Relaxed structures: TiV2NbO8

A uniaxial stress strained TiV2NbO8 along [001]. Positive strain is tensile. Indices refer to the conventional cell of the ordered crystal (Cmm2). On the tetragonal axes of the simpler crystal in which Ti and Nb aren't told apart, [001] is of the type <001>. The atoms and the rest of the lattice relaxed, so that the only stress is the imposed one.

TiV2NbO8 (Cmm2), -1% uniaxial strain along [001], spin-polarized, relaxed in PBEsol (Quantum ESPRESSO):
{"group": "Cmm2", "cell": {"a": 6.52, "b": 6.577, "c": 5.79}, "sites": [["Nb", "2a", 0, 0, 0.0083], ["O", "4d", 0.1948, 0.5, 0.0002], ["O", "4d", 0.2031, 0.5, 0.4912], ["O", "4e", 0, 0.2002, 0.7438], ["O", "4e", 0, 0.2051, 0.2508], ["Ti", "2b", 0, 0.5, 0.7499], ["V", "2a", 0, 0, 0.5031], ["V", "2b", 0, 0.5, 0.2668]]}

TiV2NbO8 (Cmm2), -2% uniaxial strain along [001], spin-polarized, relaxed in PBEsol (Quantum ESPRESSO):
{"group": "Cmm2", "cell": {"a": 6.538, "b": 6.599, "c": 5.731}, "sites": [["Nb", "2a", 0, 0, 0.0073], ["O", "4d", 0.1953, 0.5, 0.0008], ["O", "4d", 0.2034, 0.5, 0.4918], ["O", "4e", 0, 0.2007, 0.744], ["O", "4e", 0, 0.2055, 0.252], ["Ti", "2b", 0, 0.5, 0.7484], ["V", "2a", 0, 0, 0.5021], ["V", "2b", 0, 0.5, 0.2649]]}

TiV2NbO8 (Cmm2), -3% uniaxial strain along [001], spin-polarized, relaxed in PBEsol (Quantum ESPRESSO):
{"group": "Cmm2", "cell": {"a": 6.557, "b": 6.621, "c": 5.673}, "sites": [["Nb", "2a", 0, 0, 0.0062], ["O", "4d", 0.1959, 0.5, 0.0014], ["O", "4d", 0.2039, 0.5, 0.4925], ["O", "4e", 0, 0.2012, 0.7441], ["O", "4e", 0, 0.2061, 0.2534], ["Ti", "2b", 0, 0.5, 0.7469], ["V", "2a", 0, 0, 0.5009], ["V", "2b", 0, 0.5, 0.2631]]}

TiV2NbO8 (Cmm2), -3% uniaxial strain along [001], other dimensions held, spin-polarized, relaxed in PBEsol (Quantum ESPRESSO):
{"group": "Cmm2", "cell": {"a": 6.503, "b": 6.554, "c": 5.673}, "sites": [["Nb", "2a", 0, 0, 0.0058], ["O", "4d", 0.1958, 0.5, 0.0016], ["O", "4d", 0.2046, 0.5, 0.4924], ["O", "4e", 0, 0.2018, 0.7441], ["O", "4e", 0, 0.2064, 0.2543], ["Ti", "2b", 0, 0.5, 0.7459], ["V", "2a", 0, 0, 0.5005], ["V", "2b", 0, 0.5, 0.263]]}
